Cubic RuRhGaGe from first principles

RuRhGaGe was derived from RuCoGaGe (F-43m) by replacing Co by Rh.

We optimised the atoms and lattice with plane-wave r2SCAN in our DFT code, keeping the symmetry. For comparison we relaxed it with PBEsol (our DFT code) and the machine-learned potential MACE-MPA-0.

Computing times, on virtual CPUs of a shared AMD EPYC server
Method | k-points | One run
r2SCAN (our DFT code) | 11×11×11 | 24 s on 1 CPU
PBEsol (our DFT code) | 11×11×11 | 23 s on 1 CPU
OFR2 (VASP) | 11×11×11 | not given
MS2 (GPAW) | 11×11×11 | not given
HSE06 (our DFT code) | 9×9×9 | 29 s on 4 CPUs
HSE12s (our DFT code) | 9×9×9 | 34 s on 4 CPUs
MACE-MPA-0 | n/a | under 1 s on 1 CPU
One run is the wall time to compute the 4-atom cell from scratch, at fixed geometry with those k-points, plus any analysis of its bands, orbitals and charges, which differs between methods.

The plasma energy is the unscreened one, from the bands' slopes on the Fermi surface, which was sampled on a fine grid of its own, and not on the k-mesh. It is not the plasmon's energy, which is shifted by transitions between bands. Among metals that have been measured, Drude fits to optical data mostly come within 10% of such values for simple and noble metals. They are up to about 40% lower for transition metals and their compounds, and lower still for strongly correlated ones. The resistivity is only the part that phonons cause in a perfect, ordered crystal, by the Boltzmann equation with harmonic phonons and no thermal expansion. In tests, half of 74 compounds measured 1.1 to 2 times r2SCAN's value, or 1.2 to 2.1 times PBEsol's, in part from their defects. A quarter measured more, carbides often several times as much, and a few about a third less than was computed.

Cubic, F-43m (No. 216), with a = 6.021 Å
Rh 4a (0, 0, 0)
Ga 4c (1/4, 1/4, 1/4)
Ge 4d (1/4, 1/4, 3/4)
Ru 4b (0, 0, 1/2)

Method | Formation energy (eV/atom) | Volume per atom (Å³) | Resistivity from phonons at 300 K (mean over directions), in μΩ cm | Drude plasma energy (mean over directions), in eV
r2SCAN | −0.427 | 13.64 | 19.9 | 3.35
PBEsol | −0.464 | 13.51 | 16.0 | 3.78
MACE-MPA-0 | −0.422 | 13.93 | n/a | n/a

It has no band gap in r2SCAN, and the states at the Fermi level are mainly Ru d and Rh d. It has none in HSE12s either.

At 0 K, r2SCAN finds no imaginary vibration in a supercell of 256 atoms.